Sc2Ti4O11 (C2/m)

This crystal was derived from Bi2Ti4O11 (C2/m) by replacing Bi by Sc.

The DFT code relaxed the cell in HSE06, with the DFT code's soft PAW datasets, plane waves to 420 eV, Gaussian smearing of 0.02 eV, and energies, forces and stresses corrected to twice the k-points along each axis by r2SCAN's change. A copy was also relaxed with r2SCAN and the machine-learned potential MACE-MPA-0.

Computing times, on virtual CPUs of a shared AMD EPYC server
Method | k-points | One run
HSE06 | 4×4×4 | 86 s on 2 CPUs
r2SCAN | 6×6×6 | 2.6 min on 1 CPU
r2SCAN (second run) | 6×6×6 | 2 min on 2 CPUs
MACE-MPA-0 | n/a | under 1 s on 1 CPU
One run is the wall time to compute the 17-atom cell from scratch, at fixed geometry with those k-points, plus any analysis of its bands, orbitals and charges, which differs between methods. Semilocal runs correct the energies, forces and stresses of HSE06 for a coarse k-mesh, and a single run's time leaves them out.

The HSE06 k-mesh is coarse, which can put its gap about 0.05 eV off.

Property | Method and value
Band gap (eV) | HSE06 gives 4.21, r2SCAN gives 3.00
Formation energy (eV/atom) | HSE06 gives −3.276, r2SCAN gives −3.390, MACE-MPA-0 gives −3.266
Volume per atom (Å³) | HSE06 gives 11.71, r2SCAN gives 11.79, MACE-MPA-0 gives 12.15
Bulk modulus (GPa) | MACE-MPA-0 gives 142
Harmonic-mean hole mass (m_e) | r2SCAN gives 2.23

In HSE06 the gap is indirect.

At 0 K, HSE06 finds no imaginary vibration at the zone centre.

The crystal is monoclinic, C2/m (No. 12), with a = 14.965 Å, b = 3.548 Å, c = 9.684 Å, β = 129.3°. Its sites are O 2a (0, 0, 0), 4i (0.0483, 0, 0.425), 4i (0.8577, 0, 0.085), 4i (0.1893, 0, 0.364), 4i (0.7066, 0, 0.174), 4i (0.3571, 0, 0.324); Ti 4i (0.1148, 0, 0.710), 4i (0.1538, 0, 0.119); Sc 4i (0.3593, 0, 0.554). Sc has 6 O at 1.98 to 2.25 Å; Ti has 6 O at 1.75 to 2.36 Å.